Relaxed structures: Cu6SnSb

A uniaxial stress strained Cu6SnSb along [001]. Positive strain is tensile. Indices refer to the conventional cell of the ordered crystal (Pmm2). The atoms and the rest of the lattice relaxed, so that the only stress is the imposed one.

Cu6SnSb (Pmm2), -1.5% uniaxial strain along [001], relaxed in PBE (GPAW):
{"group": "Pmm2", "cell": {"a": 4.362, "b": 5.594, "c": 4.846}, "sites": [["Cu", "1b", 0, 0.5, 0.3044], ["Cu", "1c", 0.5, 0, 0.7026], ["Cu", "2g", 0, 0.2521, 0.8447], ["Cu", "2h", 0.5, 0.2551, 0.153], ["Sb", "1a", 0, 0, 0.3396], ["Sn", "1d", 0.5, 0.5, 0.6579]]}

Cu6SnSb (Pmm2), +1.5% uniaxial strain along [001], relaxed in PBE (GPAW):
{"group": "Pmm2", "cell": {"a": 4.307, "b": 5.557, "c": 4.994}, "sites": [["Cu", "1b", 0, 0.5, 0.2962], ["Cu", "1c", 0.5, 0, 0.7121], ["Cu", "2g", 0, 0.2508, 0.8473], ["Cu", "2h", 0.5, 0.2564, 0.1501], ["Sb", "1a", 0, 0, 0.3437], ["Sn", "1d", 0.5, 0.5, 0.6532]]}

Cu6SnSb (Pmm2), +3% uniaxial strain along [001], relaxed in PBE (GPAW):
{"group": "Pmm2", "cell": {"a": 4.284, "b": 5.537, "c": 5.068}, "sites": [["Cu", "1b", 0, 0.5, 0.292], ["Cu", "1c", 0.5, 0, 0.7166], ["Cu", "2g", 0, 0.2506, 0.8488], ["Cu", "2h", 0.5, 0.2564, 0.1486], ["Sb", "1a", 0, 0, 0.3458], ["Sn", "1d", 0.5, 0.5, 0.6508]]}

Cu6SnSb (Pmm2), +3% uniaxial strain along [001], other dimensions held, relaxed in PBE (GPAW):
{"group": "Pmm2", "cell": {"a": 4.333, "b": 5.575, "c": 5.068}, "sites": [["Cu", "1b", 0, 0.5, 0.2916], ["Cu", "1c", 0.5, 0, 0.7174], ["Cu", "2g", 0, 0.2507, 0.8484], ["Cu", "2h", 0.5, 0.2568, 0.1489], ["Sb", "1a", 0, 0, 0.3448], ["Sn", "1d", 0.5, 0.5, 0.6516]]}
